Relaxed structures: Ta2Si

In Ta2Si, one Si atom in 8 was replaced by Be, Ti or W. All runs used one cell of 24 atoms, in which the atoms and the lattice relaxed.

Be substituting for Si in Ta2Si (I4/mcm), 1 in 8, relaxed in r2SCAN:
{"group": "I422", "cell": {"a": 8.705, "c": 10.043}, "sites": [["Be", "2a", 0, 0, 0], ["Si", "2b", 0, 0, 0.5], ["Si", "4c", 0, 0.5, 0], ["Si", "4d", 0, 0.5, 0.25], ["Si", "4e", 0, 0, 0.244], ["Ta", "16k", 0.0871, 0.2489, 0.3743], ["Ta", "16k", 0.0871, 0.247, 0.8776]]}

Be substituting for Si in Ta2Si (I4/mcm), 1 in 8, relaxed in PBEsol:
{"group": "I422", "cell": {"a": 8.659, "c": 10.018}, "sites": [["Be", "2a", 0, 0, 0], ["Si", "2b", 0, 0, 0.5], ["Si", "4c", 0, 0.5, 0], ["Si", "4d", 0, 0.5, 0.25], ["Si", "4e", 0, 0, 0.2438], ["Ta", "16k", 0.0875, 0.2488, 0.3741], ["Ta", "16k", 0.0875, 0.2467, 0.8779]]}

Be substituting for Si in Ta2Si (I4/mcm), 1 in 8, relaxed in HSE06:
{"group": "I422", "cell": {"a": 8.704, "c": 10.04}, "sites": [["Be", "2a", 0, 0, 0], ["Si", "2b", 0, 0, 0.5], ["Si", "4c", 0, 0.5, 0], ["Si", "4d", 0, 0.5, 0.25], ["Si", "4e", 0, 0, 0.2438], ["Ta", "16k", 0.0864, 0.247, 0.8775], ["Ta", "16k", 0.0865, 0.249, 0.3744]]}

Be substituting for Si in Ta2Si (I4/mcm), 1 in 8, relaxed in HSE03:
{"group": "I422", "cell": {"a": 8.706, "c": 10.046}, "sites": [["Be", "2a", 0, 0, 0], ["Si", "2b", 0, 0, 0.5], ["Si", "4c", 0, 0.5, 0], ["Si", "4d", 0, 0.5, 0.25], ["Si", "4e", 0, 0, 0.2438], ["Ta", "16k", 0.0866, 0.2469, 0.8776], ["Ta", "16k", 0.0867, 0.2489, 0.3743]]}

Ti substituting for Si in Ta2Si (I4/mcm), 1 in 8, relaxed in r2SCAN:
{"group": "I422", "cell": {"a": 8.773, "c": 10.166}, "sites": [["Si", "2b", 0, 0, 0.5], ["Si", "4c", 0, 0.5, 0], ["Si", "4d", 0, 0.5, 0.25], ["Si", "4e", 0, 0, 0.2499], ["Ta", "16k", 0.0875, 0.2506, 0.3767], ["Ta", "16k", 0.0891, 0.2523, 0.8729], ["Ti", "2a", 0, 0, 0]]}

Ti substituting for Si in Ta2Si (I4/mcm), 1 in 8, relaxed in PBEsol:
{"group": "I422", "cell": {"a": 8.724, "c": 10.133}, "sites": [["Si", "2b", 0, 0, 0.5], ["Si", "4c", 0, 0.5, 0], ["Si", "4d", 0, 0.5, 0.25], ["Si", "4e", 0, 0, 0.2497], ["Ta", "16k", 0.0881, 0.2507, 0.3767], ["Ta", "16k", 0.0897, 0.252, 0.8732], ["Ti", "2a", 0, 0, 0]]}

Ti substituting for Si in Ta2Si (I4/mcm), 1 in 8, relaxed in HSE06:
{"group": "I422", "cell": {"a": 8.778, "c": 10.158}, "sites": [["Si", "2b", 0, 0, 0.5], ["Si", "4c", 0, 0.5, 0], ["Si", "4d", 0, 0.5, 0.25], ["Si", "4e", 0, 0, 0.2489], ["Ta", "16k", 0.0866, 0.2502, 0.3766], ["Ta", "16k", 0.0884, 0.2518, 0.873], ["Ti", "2a", 0, 0, 0]]}

Ti substituting for Si in Ta2Si (I4/mcm), 1 in 8, relaxed in HSE03:
{"group": "I422", "cell": {"a": 8.78, "c": 10.164}, "sites": [["Si", "2b", 0, 0, 0.5], ["Si", "4c", 0, 0.5, 0], ["Si", "4d", 0, 0.5, 0.25], ["Si", "4e", 0, 0, 0.249], ["Ta", "16k", 0.0868, 0.2503, 0.3766], ["Ta", "16k", 0.0886, 0.252, 0.873], ["Ti", "2a", 0, 0, 0]]}

W substituting for Si in Ta2Si (I4/mcm), 1 in 8, relaxed in r2SCAN:
{"group": "I422", "cell": {"a": 8.792, "c": 10.16}, "sites": [["Si", "2b", 0, 0, 0.5], ["Si", "4c", 0, 0.5, 0], ["Si", "4d", 0, 0.5, 0.25], ["Si", "4e", 0, 0, 0.2521], ["Ta", "16k", 0.0885, 0.25, 0.3768], ["Ta", "16k", 0.0892, 0.251, 0.8723], ["W", "2a", 0, 0, 0]]}

W substituting for Si in Ta2Si (I4/mcm), 1 in 8, relaxed in PBEsol:
{"group": "I422", "cell": {"a": 8.747, "c": 10.125}, "sites": [["Si", "2b", 0, 0, 0.5], ["Si", "4c", 0, 0.5, 0], ["Si", "4d", 0, 0.5, 0.25], ["Si", "4e", 0, 0, 0.2521], ["Ta", "16k", 0.089, 0.2502, 0.3767], ["Ta", "16k", 0.0898, 0.2509, 0.8722], ["W", "2a", 0, 0, 0]]}

W substituting for Si in Ta2Si (I4/mcm), 1 in 8, relaxed in HSE06:
{"group": "I422", "cell": {"a": 8.794, "c": 10.161}, "sites": [["Si", "2b", 0, 0, 0.5], ["Si", "4c", 0, 0.5, 0], ["Si", "4d", 0, 0.5, 0.25], ["Si", "4e", 0, 0, 0.2513], ["Ta", "16k", 0.0878, 0.2498, 0.3768], ["Ta", "16k", 0.0885, 0.2508, 0.8728], ["W", "2a", 0, 0, 0]]}

W substituting for Si in Ta2Si (I4/mcm), 1 in 8, relaxed in HSE03:
{"group": "I422", "cell": {"a": 8.797, "c": 10.164}, "sites": [["Si", "2b", 0, 0, 0.5], ["Si", "4c", 0, 0.5, 0], ["Si", "4d", 0, 0.5, 0.25], ["Si", "4e", 0, 0, 0.2514], ["Ta", "16k", 0.088, 0.2498, 0.3767], ["Ta", "16k", 0.0887, 0.2508, 0.8727], ["W", "2a", 0, 0, 0]]}
